Triclinic W2MoSe3STe2 from first principles

W2MoSe3STe2 was modelled from W2MoS4Te2 (Cm; itself made from WS2 by substitution) by replacing 75% of the S by Se in an ordered pattern, then rearranging the Se and S atoms into a pattern of space group P1.

Structure relaxed by HSE06+D3 in the program VASP. Relaxed separately: r2SCAN+D3(BJ) (VASP).

Computing times, on virtual CPUs of a shared Intel Xeon server
Method | k-points | One run
HSE06+D3 (VASP) | 2×2×2 | not given
r2SCAN+D3(BJ) (VASP) | 3×3×3 | not given
GLLB-SC (GPAW) | 3×3×3 | 6.6 min on 2 CPUs
TASK (GPAW) | 3×3×3 | 15 min on 8 CPUs
M06-SX (VASP) | 2×2×2 | not given
G0W0@r2SCAN (VASP) | 2×2×2 | not given
evGW0@r2SCAN (VASP) | 2×2×1 | not given
One run is the wall time to compute the 18-atom cell from scratch, at fixed geometry with those k-points, plus any analysis of its bands, orbitals and charges, which differs between methods. Semilocal runs correct the energies, forces and stresses of HSE06+D3 (VASP) for a coarse k-mesh, and a single run's time leaves them out.

Spin-orbit coupling is left out of the properties listed below, though the crystal holds Te and W. The formation energy's elemental references include the S8 molecule. HSE06+D3 (VASP): In tests on layered crystals, this functional mostly had a layer's own lattice within 1%, but put the layers 2 to 3% too far apart. The HSE06+D3 k-mesh is coarse, which can put its gap about 0.1 eV off.

The crystal is triclinic (P1). Its primitive cell in POSCAR format:
W2MoSe3STe2
1.0
6.6377 -0.0032 -0.0006
-0.0031 6.9831 0.0398
-1.659 -2.3075 8.2943
Se S Mo Te W
6 2 2 4 4
Direct
0.8743 0.7532 0.5038
0.0686 0.2327 0.2719
0.5679 0.2333 0.2721
0.0427 0.7431 0.17
0.5418 0.7428 0.1698
0.2091 0.7513 0.8332
0.3778 0.7766 0.5077
0.7087 0.7741 0.8391
0.1691 0.995 0.6623
0.663 0.9955 0.6663
0.9018 0.27 0.6095
0.4034 0.2768 0.6097
0.2376 0.2654 0.9492
0.7379 0.2726 0.9507
0.8318 0.9893 0.3288
0.3334 0.9895 0.3315
0.9963 0.9876 0.9993
0.5035 0.988 0

Band gap (eV): HSE06+D3 gives 1.36, r2SCAN+D3(BJ) gives 0.95
Formation energy (eV/atom): r2SCAN+D3(BJ) gives −0.526
Volume per atom (Å³): HSE06+D3 gives 21.39, r2SCAN+D3(BJ) gives 21.74

In HSE06+D3 the gap is indirect; the valence edge is mainly W d and Mo d. The self-consistent evGW0@r2SCAN in the program VASP gives a band gap of 1.32 eV.

At 0 K, the machine-learned potential PET-OMat-S+D3(BJ) finds no imaginary vibration in a supercell of 72 atoms. In HSE06+D3 another ordering, of space group P1, lies 12 meV/atom lower.